Monoclinic Cr2V3O9 from first principles

The starting structure is that of V3Pb2O9 (Cc), with Pb replaced by Cr.

Method
VASP relaxed the atoms and the lattice in PBE+U, with PBE PAW potentials (O, V_pv, Cr_pv), a 520 eV cutoff, Gaussian smearing of 0.05 eV, U = 3.25 eV on V d, U = 3.7 eV on Cr d and 4×4×4 k-points along the computed cell's own vectors. r2SCAN was run once at that geometry, with no U, from the same starting spins. Its potential for Cr has the 3p shell in the core. The spins are collinear and spin–orbit coupling is left out, so no moment has an orbital part. An atom's moment is the part within a sphere round it, so the atoms' moments needn't add up to the cell's. In a test, such moments on V to Ni lay typically 0.2 to 0.4 μB from measured ordered moments. In a test, a search of spin orders like the one below ended with antiparallel spins for three in four known antiferromagnets, and with parallel ones for seven in eight ferromagnets.

Computing times, on virtual CPUs of a shared Intel Xeon server
Method | k-points | Work | Runs | Total CPU time
PBE+U (VASP) | 4×4×4 | 1 cell of 28 atoms, relaxed | 20 | 44 h
r2SCAN (VASP) | 4×4×4 | 1 cell of 28 atoms, fixed geometry | 1 | 3 h
A total includes any relaxation, mostly from another method's geometry, and further runs for band edges, spin states, other properties or references, whose cells and meshes can differ.

A machine-learned potential finds that the relaxed structure, once disturbed, distorts and gains about 43 meV per atom or more. The atoms moved far, or the cell changed much in shape, as it relaxed. So its bonds may not be those of the starting structure. The PBE+U formation energy is against the pure elements, each relaxed by the same method but with no U on V or Cr. It includes the fitted corrections of Wang et al. (2021) that the Materials Project uses: −0.687 eV for each O, −1.700 eV for each V and −1.999 eV for each Cr. In a test on known compounds, such values lay typically 0.05 eV per atom from measured enthalpies, and over 0.18 in one case of ten. It doesn't show whether the crystal is stable against other compounds.

Structure
The crystal is monoclinic (Cc). Its 28-atom cell in extended XYZ format, in Å:
28
Lattice="3.5285 -9.1005 0.0294 3.5285 9.1005 0.0294 -3.2038 0 5.5074" pbc="T T T"
O 2.249 3.641 5.364
O 3.851 -3.641 2.61
O 2.997 5.297 2.518
O 1.395 -5.297 5.272
O 0.263 5.432 5.3
O 1.865 -5.432 2.547
O 1.064 -0.145 3.274
O 2.666 0.145 0.52
O 5.423 -1.735 1.14
O 3.821 1.735 3.894
O -1.276 -1.935 4.258
O 0.326 1.935 1.504
O 1.599 -2.309 1.345
O -0.003 2.309 4.099
O 3.557 -1.182 3.565
O 5.158 1.182 0.811
O 3.056 2.808 1.357
O 1.455 -2.808 4.111
V 4.27 4.518 1.277
V 2.668 -4.518 4.031
V 3.549 1.567 0.219
V 1.947 -1.567 2.973
V 1.742 6.438 2.646
V 0.14 -6.438 5.4
Cr 0.627 7.298 5.378
Cr 2.229 -7.298 2.625
Cr 0.344 -1.817 5.523
Cr 1.946 1.817 2.77

Spin moments in μB, in the same order of atoms:
PBE+U: −0.01 −0.01 −0.03 −0.03 −0.12 −0.12 −0.01 −0.01 −0.04 −0.04 −0.07 −0.07 −0.03 −0.03 −0.02 −0.02 −0.04 −0.04 1.83 1.83 0.16 0.16 0.14 0.14 3.09 3.09 3.71 3.71
r2SCAN: 0.00 0.00 −0.04 −0.04 −0.11 −0.11 −0.01 −0.01 −0.04 −0.04 −0.06 −0.06 −0.02 −0.02 −0.02 −0.02 −0.03 −0.03 1.74 1.74 0.26 0.26 0.20 0.20 3.05 3.05 3.64 3.64

Results
Net spin moment of the 28-atom cell: PBE+U gives 18.00 μB, r2SCAN gives 18.00 μB
Formation energy: PBE+U gives −2.191 eV/atom
Volume: PBE+U gives 12.69 Å³ per atom

In PBE+U the state given has parallel spins, and a gap at the computed k-points. Its spins started with sizes of 3 μB on V and 4 μB on Cr. The crystal was first relaxed from a start with parallel spins, and two other patterns of signs were then tried at that geometry. The first state is the one given. The nearest other had antiparallel spins that cancel, and lay 16 meV per atom of Cr or V above it. An order that wasn't tried may lie lower. The relaxation kept the symmetry of the atoms and their starting spins. Any distortions of under 0.02 Å were then averaged out.